Crystal record: Ta3Cu2Al4 (C2/m)

This crystal was modelled from Ti3Cu2Al4 (C2/m) by replacing Ti by Ta.

Method
r2SCAN: meta-GGA DFT (VASP), gave the structure
PBEsol: plane-wave DFT (VASP), relaxed for itself
PET-OMAD-S: machine-learned potential, relaxed for itself

Computing times, on virtual CPUs of a shared AMD EPYC server
Method | k-points | One run
r2SCAN (VASP) | 9×9×5 | not given
r2SCAN (GPAW) | 9×9×5 | 7.4 min on 8 CPUs
PBEsol (VASP) | 9×9×5 | not given
PET-OMAD-S | n/a | under 1 s on 1 CPU
One run is the wall time to compute the 9-atom cell from scratch, at fixed geometry with those k-points, plus any analysis of its bands, orbitals and charges, which differs between methods.

The density of states is a broadened average over interpolated bands, and can be 20% or more from the value at the Fermi level itself.

Properties
Formation energy (eV/atom): r2SCAN gives −0.180, PBEsol gives −0.144, PET-OMAD-S gives −0.159
Volume per atom (Å³): r2SCAN gives 15.15, PBEsol gives 15.04, PET-OMAD-S gives 15.04
Bulk modulus (GPa): PET-OMAD-S gives 153
Density of states at E_F (states/eV per atom): r2SCAN gives 0.53, PBEsol gives 0.63

It has no band gap in r2SCAN, and the states at the Fermi level are mainly Ta d.

Stability
At 0 K, PET-OMAD-S finds it unstable, with imaginary vibration in a supercell of 72 atoms (down to 63i cm⁻¹).

Structure
data_Ta3Cu2Al4
_symmetry_space_group_name_H-M 'C2/m'
_symmetry_Int_Tables_number 12
_cell_length_a 9.376
_cell_length_b 4.239
_cell_length_c 7.917
_cell_angle_alpha 90
_cell_angle_beta 119.89
_cell_angle_gamma 90
loop_
_atom_site_label
_atom_site_fract_x
_atom_site_fract_y
_atom_site_fract_z
Al1 0.0718 0 0.3971
Al2 0.7144 0 0.0578
Ta1 0 0 0
Ta2 0.3395 0 0.3287
Cu1 0.6176 0 0.2854